Orthorhombic ErNiSi4 from first principles

The starting structure is that of LuRuB4 (Pbam), with Lu replaced by Er, Ru replaced by Ni, and B replaced by Si.

VASP relaxed the atoms and the lattice in PBE, with PBE PAW potentials (Si, Ni_pv, Er_3), a 520 eV cutoff, Gaussian smearing of 0.1 eV and 4×2×7 k-points along the computed cell's own vectors. The spins are collinear and spin–orbit coupling is left out, so no moment has an orbital part. An atom's moment is the part within a sphere round it, so the atoms' moments needn't add up to the cell's.

Computing times, on virtual CPUs of a shared server
Method | k-points | Work | Runs | Total CPU time
PBE (VASP) | 4×2×7 | 1 cell of 24 atoms, relaxed | 18 | 20 h
A total includes any relaxation, mostly from another method's geometry, and further runs for band edges, spin states, other properties or references, whose cells and meshes can differ.

The atoms moved far, or the cell changed much in shape, as it relaxed. So its bonds may not be those of the starting structure. The 4f electrons of Er are frozen in the core, as in Er³⁺, so no computed moment includes theirs. By Hund's rules the free ion has 9 μB, from spin and orbit together, and a crystal's field can lower that. The PBE formation energy is against the pure elements, each relaxed by the same method, and has no fitted corrections. In a test on known compounds, such values lay typically 0.05 eV per atom from measured enthalpies, and over 0.18 in one case of ten. It doesn't show whether the crystal is stable against other compounds.

The crystal is orthorhombic (Pbam). Its 24-atom cell in JSON:
{"lattice_angstrom": [[7.1478, 0.0, 0.0], [0.0, 16.2434, 0.0], [0.0, 0.0, 3.6048]], "species": ["Si", "Si", "Si", "Si", "Si", "Si", "Si", "Si", "Si", "Si", "Si", "Si", "Si", "Si", "Si", "Si", "Ni", "Ni", "Ni", "Ni", "Er", "Er", "Er", "Er"], "fractional": [[0.1611, 0.1646, 0.5], [0.8389, 0.8354, 0.5], [0.6611, 0.3354, 0.5], [0.3389, 0.6646, 0.5], [0.8926, 0.0557, 0.5], [0.1074, 0.9443, 0.5], [0.3926, 0.4443, 0.5], [0.6074, 0.5557, 0.5], [0.8593, 0.467, 0.5], [0.1407, 0.533, 0.5], [0.3593, 0.033, 0.5], [0.6407, 0.967, 0.5], [0.3167, 0.2926, 0.5], [0.6833, 0.7074, 0.5], [0.8167, 0.2074, 0.5], [0.1833, 0.7926, 0.5], [0.9598, 0.1462, 0.0], [0.0402, 0.8538, 0.0], [0.4598, 0.3538, 0.0], [0.5402, 0.6462, 0.0], [0.009, 0.3338, 0.0], [0.991, 0.6662, 0.0], [0.509, 0.1662, 0.0], [0.491, 0.8338, 0.0]]}

Spin moments in μB, without the 4f electrons of Er, in the same order of atoms:
PBE: 0.00 0.00 0.00 0.00 0.00 0.00 0.00 0.00 0.00 0.00 0.00 0.00 0.00 0.00 0.00 0.00 0.00 0.00 0.00 0.00 0.00 0.00 0.00 0.00

Property | Method and value
Net spin moment of the 24-atom cell, without the 4f electrons of Er | PBE gives 0.00 μB
Formation energy | PBE gives −0.244 eV/atom
Volume | PBE gives 17.44 Å³ per atom

In PBE the state given has no atom with a moment of 0.1 μB or more, and no gap or one of under 0.1 eV. Its spins started with sizes of 1.5 μB on Ni. The crystal was first relaxed from a start with parallel spins, and two other patterns of signs were then tried at that geometry. Both ended with much the same moments as the first. An order that wasn't tried may lie lower. The relaxation kept the symmetry of the atoms and their starting spins. Any distortions of under 0.02 Å were then averaged out.